Relaxed structures: Sn2Ge5C

One point defect at a time was put into Sn2Ge5C: Sn vacancy (next to 3 Ge and 1 Sn); Sn vacancy (next to 2 C); H interstitial. The perfect cell has 32 atoms. Its lattice was held, and the atoms relaxed.

A neutral Sn vacancy (next to 3 Ge and 1 Sn) in Sn2Ge5C (Pm), 32-atom cell, relaxed in r2SCAN:
31
Lattice="-4.6276 0 -6.4744 -2.3556 -7.954 6.5037 -2.3556 7.954 6.5037" pbc="T T T"
Ge -4.657 0 -3.971
Sn -2.518 0 -0.659
Ge -5.487 -1.504 -0.561
Ge -5.487 1.504 -0.561
Sn -6.861 -3.771 -0.005
Sn -6.861 3.771 -0.005
C -3.569 -1.911 0.124
C -3.569 1.911 0.124
Ge -7.094 0 2.041
Ge -3.558 -1.932 2.219
Ge -3.558 1.932 2.219
Ge -7.054 -4.022 2.559
Ge -7.054 4.022 2.559
Ge -4.812 0 3.149
Ge -4.712 -3.956 3.163
Ge -4.712 3.956 3.163
Ge -1.232 -1.926 3.337
Ge -1.232 1.926 3.337
Ge -7.768 -2.063 5.753
Ge -7.768 2.063 5.753
Sn -4.974 -4.01 5.85
Sn -4.974 4.01 5.85
Sn -4.729 0 6.03
Sn -9.17 0 6.506
C -5.925 -2.035 6.61
C -5.925 2.035 6.61
Ge -5.923 -2.021 8.704
Ge -5.923 2.021 8.704
Ge -3.518 -1.947 9.67
Ge -7.041 0 9.656
Ge -3.518 1.947 9.67

A neutral Sn vacancy (next to 3 Ge and 1 Sn) in Sn2Ge5C (Pm), 32-atom cell, relaxed in PBEsol:
31
Lattice="-4.6389 0 -6.4611 -2.347 -7.9224 6.48 -2.347 7.9224 6.48" pbc="T T T"
Ge -4.694 0 -3.919
Sn -2.538 0 -0.64
Ge -5.518 -1.476 -0.479
Ge -5.518 1.476 -0.479
Sn -6.85 -3.801 -0.048
Sn -6.85 3.801 -0.048
C -3.577 -1.902 0.147
C -3.577 1.902 0.147
Ge -7.041 0 1.788
Ge -3.566 -1.913 2.222
Ge -3.566 1.913 2.222
Ge -7.075 -4.021 2.536
Ge -7.075 4.021 2.536
Ge -4.715 -3.947 3.141
Ge -8.104 -1.885 3.12
Ge -8.104 1.885 3.12
Ge -4.715 3.947 3.141
Ge -4.853 0 3.15
Ge -1.271 -1.926 3.393
Ge -1.271 1.926 3.393
Ge -7.717 -2.022 5.688
Ge -7.717 2.022 5.688
Sn -4.98 -4.013 5.836
Sn -4.98 4.013 5.836
Sn -4.704 0 5.995
Sn -9.168 0 6.495
C -5.893 -2.018 6.58
C -5.893 2.018 6.58
Ge -5.895 -2.006 8.656
Ge -5.895 2.006 8.656
Ge -7.035 0 9.617

A neutral Sn vacancy (next to 2 C) in Sn2Ge5C (Pm), 32-atom cell, relaxed in r2SCAN:
31
Lattice="-4.6276 0 -6.4744 -2.3556 -7.954 6.5037 -2.3556 7.954 6.5037" pbc="T T T"
Ge -4.555 0 -4.024
Ge -5.741 -2.003 -3.233
Ge -5.741 2.003 -3.233
Ge -5.327 -1.996 -0.704
Ge -5.327 1.996 -0.704
Sn -0.418 0 -0.238
Sn -6.901 -4.005 -0.015
Sn -6.831 0 0.019
Sn -6.901 4.005 -0.015
C -3.732 -2.456 0.273
C -3.732 2.456 0.273
Ge -3.521 -2.057 2.199
Ge -3.521 2.057 2.199
Ge -6.947 -3.942 2.529
Ge -6.971 0 2.547
Ge -6.947 3.942 2.529
Ge -4.631 0 3.104
Ge -4.648 -4.027 3.201
Ge -4.648 4.027 3.201
Ge -8.157 -1.98 3.283
Ge -8.157 1.98 3.283
Ge -7.874 -1.858 5.806
Sn -4.922 0 5.782
Ge -7.874 1.858 5.806
Sn -4.999 -3.86 5.859
Sn -4.999 3.86 5.859
C -5.962 -1.892 6.558
C -5.962 1.892 6.558
Ge -5.892 -1.93 8.667
Ge -5.892 1.93 8.667
Ge -6.922 0 9.811

A neutral Sn vacancy (next to 2 C) in Sn2Ge5C (Pm), 32-atom cell, relaxed in PBEsol:
31
Lattice="-4.6389 0 -6.4611 -2.347 -7.9224 6.48 -2.347 7.9224 6.48" pbc="T T T"
Ge -4.508 0 -4.069
Ge -5.741 -1.974 -3.258
Ge -5.741 1.974 -3.258
Ge -5.31 -1.987 -0.729
Ge -5.31 1.987 -0.729
Sn -0.542 0 -0.264
Sn -6.9 -3.992 -0.04
Sn -6.826 0 0.013
Sn -6.9 3.992 -0.04
C -3.715 -2.442 0.25
C -3.715 2.442 0.25
Ge -3.505 -2.048 2.172
Ge -3.505 2.048 2.172
Ge -6.945 -3.918 2.517
Ge -6.945 3.918 2.517
Ge -6.975 0 2.552
Ge -4.62 0 3.079
Ge -4.634 -4.009 3.179
Ge -4.634 4.009 3.179
Sn -5.002 -3.822 5.836
Ge -7.873 -1.798 5.81
Sn -4.911 0 5.763
Ge -7.873 1.798 5.81
Sn -5.002 3.822 5.836
C -5.957 -1.868 6.539
C -5.957 1.868 6.539
Ge -5.891 -1.897 8.635
Ge -5.891 1.897 8.635
Ge -3.541 -1.973 9.742
Ge -3.541 1.973 9.742
Ge -6.907 0 9.863

A neutral H interstitial in Sn2Ge5C (Pm), 32-atom cell, relaxed in r2SCAN (doubtful: a reported test of magnetic order or of stability may not show what is said of it):
33
Lattice="-4.6276 0 -6.4744 -2.3556 -7.954 6.5037 -2.3556 7.954 6.5037" pbc="T T T"
Ge -4.697 -0.077 -3.919
Ge -5.424 -2.11 -0.681
Sn -2.59 -0.162 -0.691
Ge -5.493 1.825 -0.638
H -3.035 2.434 -0.185
C -3.521 -2.055 0.023
Sn -6.85 3.899 0.039
Sn -6.931 -4.048 0.117
Sn -6.926 7.903 0.061
C -3.647 1.608 0.204
Ge -3.551 -2.034 2.102
Ge -3.597 1.832 2.273
Ge -7.038 -0.051 2.541
Ge -7.124 -4.041 2.64
Ge -7.032 3.951 2.559
Ge -4.759 -3.956 3.073
Ge -4.693 3.921 3.114
Ge -4.739 -0.113 3.234
Ge -4.726 7.931 3.167
Ge -1.262 -2.054 3.32
Ge -1.233 1.884 3.351
Sn -4.474 -2.908 5.433
Ge -7.823 -2.007 5.821
Ge -7.872 1.957 5.791
Sn -4.917 3.966 5.794
Sn -5.031 0.217 5.871
Sn -2.357 -0.149 6.48
C -5.96 -1.764 6.61
C -6.005 2.119 6.638
Ge -5.925 -1.984 8.696
Ge -5.94 2 8.742
Ge -3.591 -1.996 9.813
Ge -3.557 1.957 9.771

A neutral H interstitial in Sn2Ge5C (Pm), 32-atom cell, relaxed in PBEsol (doubtful: a reported test of magnetic order or of stability may not show what is said of it):
33
Lattice="-4.6389 0 -6.4611 -2.347 -7.9224 6.48 -2.347 7.9224 6.48" pbc="T T T"
Ge -4.73 -0.086 -3.885
Ge -5.395 -2.19 -0.653
Sn -2.576 -0.167 -0.712
Ge -5.493 1.742 -0.612
H -3.046 2.43 -0.205
C -3.487 -2.06 -0.023
Sn -6.833 3.854 0.026
Sn -6.913 7.838 0.061
C -3.637 1.576 0.192
Ge -3.559 -2.05 2.03
Ge -3.604 1.791 2.252
Ge -7.015 -0.052 2.523
Ge -7.045 3.963 2.555
Ge -7.129 -4.024 2.657
Ge -4.765 -3.937 3.088
Ge -4.685 3.899 3.063
Ge -1.331 -2.044 3.348
Ge -4.716 -0.159 3.258
Ge -1.264 1.877 3.367
Sn -4.326 -2.662 5.313
Sn -4.893 3.953 5.746
Ge -7.752 -2.02 5.797
Ge -7.862 1.96 5.773
Sn -5.067 0.328 5.886
Sn -2.397 -0.24 6.432
Sn -2.396 -4.094 6.583
C -5.914 -1.708 6.566
C -6.03 2.188 6.637
Ge -5.902 -1.971 8.62
Ge -5.946 2.019 8.71
Ge -7.075 -0.026 9.606
Ge -3.553 1.951 9.73
Ge -3.598 -1.975 9.788
